Computed properties of AcHClI (R3m)

This crystal was built from AcHClBr (R3m) by replacing Br by I.

How was it computed?
Our DFT code relaxed the cell in r2SCAN+D3(BJ), with our DFT code's soft PAW datasets, plane waves to 590 eV, Gaussian smearing of 0.02 eV. That geometry also served for the hybrid HSE06+D3(BJ) (our DFT code). A copy was also relaxed with rVV10 (our DFT code).

Computing times, on virtual CPUs of a shared AMD EPYC server
Method | k-points | One run
r2SCAN+D3(BJ) (our DFT code) | 8×8×8 | 58 s on 1 CPU
rVV10 (our DFT code) | 8×8×8 | 46 s on 1 CPU
r2SCAN+rVV10 (VASP) | 8×8×8 | not given
LMBJ (VASP) | 8×8×8 | not given
HSE06+D3(BJ) (our DFT code) | 5×5×5 | 55 s on 2 CPUs
HSE03 (VASP) | 5×5×5 | not given
HSE06+BSE (VASP) | 7×7×7 | not given
One run is the wall time to compute the 4-atom cell from scratch, at fixed geometry with those k-points, plus any analysis of its bands, orbitals and charges, which differs between methods. The time of a method with +BSE in its name includes its semilocal bands and screening, but not the run whose gap it borrows.

Spin-orbit coupling is left out of the properties listed below, though the crystal holds Ac and I. The formation energy's elemental references include the I2 molecule.

Where are the atoms?
The crystal is trigonal (R3m). Its primitive cell in JSON:
{"lattice_angstrom": [[-2.1582, 3.7381, 0.0], [4.3164, 0.0, 0.0], [-2.1582, -1.246, -7.117]], "species": ["H", "Cl", "I", "Ac"], "fractional": [[0.331, 0.6621, 0.9931], [0.5823, 0.1646, 0.747], [0.7696, 0.5393, 0.3089], [0.9959, 0.9918, 0.9877]]}

What is known of its stability?
At 0 K, rVV10 finds no imaginary vibration at the zone centre.

What does the calculation predict?
Band gap (eV): r2SCAN+D3(BJ) gives 4.38, HSE06+D3(BJ) gives 4.88, rVV10 gives 3.68
Formation energy (eV/atom): r2SCAN+D3(BJ) gives −1.960, rVV10 gives −1.811
Volume per atom (Å³): r2SCAN+D3(BJ) gives 28.71, rVV10 gives 28.59
Bulk modulus (GPa): rVV10 gives 26
Harmonic-mean electron mass (m_e): r2SCAN+D3(BJ) gives 0.681, rVV10 gives 0.636
Harmonic-mean hole mass (m_e): r2SCAN+D3(BJ) gives 1.75

In r2SCAN+D3(BJ) the valence edge is mainly I p; the conduction edge is mainly Ac d. Excitons were added by the Bethe-Salpeter equation (HSE06+BSE, in VASP), on PBEsol bands moved rigidly to the gap of HSE06+D3(BJ). In tests, such excitons' binding energies lay up to 35% above those of published calculations. The ions are held still. In a polar crystal their screening weakens the real binding, at times severalfold if it is well under 1 eV. The equation's k-mesh and limited bands can put its refractive index 5% off, or 10% near the absorption edge. HSE06's gap is often 1 to 3 eV too narrow in a wide-gap crystal, and about 1 eV in a thin film, which puts the excitons too low by as much, and an index up to 15% too high. In HSE06+BSE, the lowest direct exciton's binding energy is 0.52 eV, the lowest bright exciton's energy is 4.44 eV and the mean refractive index at 589 nm is 2.24. The binding energy counts from the smallest direct gap, and that exciton is bright.